Relaxed structures: LaY2ScO6

A uniaxial stress strained LaY2ScO6 along [11-20]. Positive strain is tensile. Indices refer to the conventional cell of the ordered crystal (R3). The atoms and the rest of the lattice relaxed, so that the only stress is the imposed one.

LaY2ScO6 (R3), relaxed in LDA (CP2K):
{"group": "R3", "cell": {"a": 5.73, "c": 14.285}, "sites": [["La", "3a", 0, 0, 0.8777], ["O", "9b", 0.0087, 0.3763, 0.4117], ["O", "9b", 0.0399, 0.6245, 0.9115], ["Sc", "3a", 0, 0, 0.144], ["Y", "3a", 0, 0, 0.3634], ["Y", "3a", 0, 0, 0.6454]]}

LaY2ScO6 (R3), -2% uniaxial strain along [11-20], relaxed in PBE (Quantum ESPRESSO):
10
Lattice="-0.0028 3.3781 4.9588 -2.8543 -1.704 4.9706 2.8487 -1.704 4.9674" pbc="T T T"
Sc 0 0.01 2.155
Y 0.005 -0.021 5.376
O 1.011 -1.912 6.15
O -2.12 0.035 6.156
O 1.079 1.844 6.152
O -1.268 -1.515 8.625
O 1.901 -0.418 8.62
O -0.616 1.871 8.623
Y -0.009 -0.008 9.627
La -0.025 -0.035 12.999

LaY2ScO6 (R3), -2% uniaxial strain along [11-20], relaxed in LDA (CP2K):
10
Lattice="-0.0023 3.33 4.7926 -2.8102 -1.6733 4.7992 2.8054 -1.6731 4.7965" pbc="T T T"
Sc 0.001 0.009 2.074
Y 0.005 -0.015 5.223
O 0.999 -1.889 5.925
O -2.1 0.043 5.932
O 1.067 1.83 5.928
O -1.264 -1.464 8.318
O 1.865 -0.43 8.316
O -0.577 1.858 8.32
Y -0.008 0 9.292
La -0.024 -0.023 12.614

LaY2ScO6 (R3), -1% uniaxial strain along [11-20], relaxed in PBE (Quantum ESPRESSO):
10
Lattice="-0.0015 3.369 4.9457 -2.8821 -1.6916 4.9514 2.8791 -1.6917 4.9497" pbc="T T T"
Sc 0 0.005 2.146
Y 0.002 -0.01 5.36
O 1.026 -1.899 6.129
O -2.136 0.039 6.132
O 1.097 1.844 6.131
O -1.288 -1.5 8.595
O 1.92 -0.403 8.592
O -0.626 1.873 8.594
Y -0.005 -0.004 9.592
La -0.013 -0.016 12.962

LaY2ScO6 (R3), -1% uniaxial strain along [11-20], relaxed in LDA (CP2K):
10
Lattice="-0.0012 3.3191 4.777 -2.8377 -1.6632 4.78 2.8352 -1.6631 4.7786" pbc="T T T"
Sc 0 0.004 2.065
Y 0.002 -0.007 5.207
O 1.014 -1.877 5.902
O -2.116 0.044 5.906
O 1.086 1.827 5.904
O -1.285 -1.454 8.288
O 1.884 -0.418 8.286
O -0.588 1.856 8.289
Y -0.004 0 9.255
La -0.012 -0.01 12.575

LaY2ScO6 (R3), +1% uniaxial strain along [11-20], relaxed in PBE (Quantum ESPRESSO):
10
Lattice="0.0016 3.3507 4.9216 -2.9372 -1.6691 4.9164 2.9404 -1.6691 4.9184" pbc="T T T"
Sc 0.001 -0.005 2.13
Y -0.001 0.009 5.331
O 1.052 -1.875 6.093
O -2.171 0.046 6.088
O 1.13 1.842 6.09
O -1.323 -1.475 8.541
O 1.962 -0.373 8.544
O -0.642 1.875 8.541
Y 0.005 0.003 9.529
La 0.014 0.015 12.894

LaY2ScO6 (R3), +1% uniaxial strain along [11-20], relaxed in LDA (CP2K):
10
Lattice="0.0015 3.2969 4.7468 -2.8924 -1.6458 4.7443 2.8952 -1.6457 4.7459" pbc="T T T"
Sc 0 -0.004 2.048
Y -0.002 0.006 5.176
O 1.042 -1.858 5.863
O -2.148 0.041 5.856
O 1.12 1.821 5.858
O -1.323 -1.437 8.231
O 1.924 -0.396 8.233
O -0.609 1.847 8.23
Y 0.004 -0.001 9.187
La 0.013 0.009 12.503

LaY2ScO6 (R3), +2% uniaxial strain along [11-20], relaxed in PBE (Quantum ESPRESSO):
10
Lattice="0.0036 3.3419 4.9098 -2.9644 -1.6593 4.8997 2.9714 -1.6591 4.9039" pbc="T T T"
Sc 0.002 -0.009 2.123
Y -0.002 0.018 5.317
O 1.063 -1.864 6.078
O -2.189 0.048 6.067
O 1.144 1.842 6.069
O -1.34 -1.465 8.515
O 1.984 -0.36 8.522
O -0.649 1.874 8.515
Y 0.011 0.006 9.499
La 0.029 0.027 12.863

LaY2ScO6 (R3), +2% uniaxial strain along [11-20], relaxed in LDA (CP2K):
10
Lattice="0.0029 3.2861 4.7323 -2.9197 -1.638 4.7274 2.9252 -1.6379 4.7307" pbc="T T T"
Sc 0.001 -0.008 2.041
Y -0.004 0.012 5.161
O 1.053 -1.85 5.847
O -2.165 0.04 5.832
O 1.135 1.818 5.834
O -1.341 -1.431 8.204
O 1.946 -0.386 8.209
O -0.617 1.842 8.202
Y 0.009 -0.002 9.154
La 0.026 0.016 12.468

LaY2ScO6 (R3), +2% uniaxial strain along [11-20], other dimensions held, relaxed in PBE (Quantum ESPRESSO):
10
Lattice="0 3.3598 4.9334 -2.9679 -1.6799 4.9334 2.9679 -1.6799 4.9334" pbc="T T T"
Sc 0.001 -0.009 2.136
Y -0.004 0.007 5.339
O 1.056 -1.886 6.118
O -2.195 0.04 6.107
O 1.14 1.845 6.106
O -1.341 -1.494 8.573
O 1.983 -0.376 8.576
O -0.656 1.875 8.567
Y 0.003 -0.006 9.555
La 0.014 0.005 12.925

LaY2ScO6 (R3), +2% uniaxial strain along [11-20], other dimensions held, relaxed in LDA (CP2K):
10
Lattice="0 3.3083 4.7602 -2.9224 -1.6542 4.7602 2.9224 -1.6542 4.7602" pbc="T T T"
Sc 0 -0.007 2.056
Y -0.004 0.007 5.184
O 1.047 -1.867 5.886
O -2.17 0.038 5.874
O 1.13 1.826 5.874
O -1.34 -1.452 8.262
O 1.945 -0.395 8.264
O -0.623 1.852 8.256
Y 0.003 -0.006 9.214
La 0.013 0.005 12.534
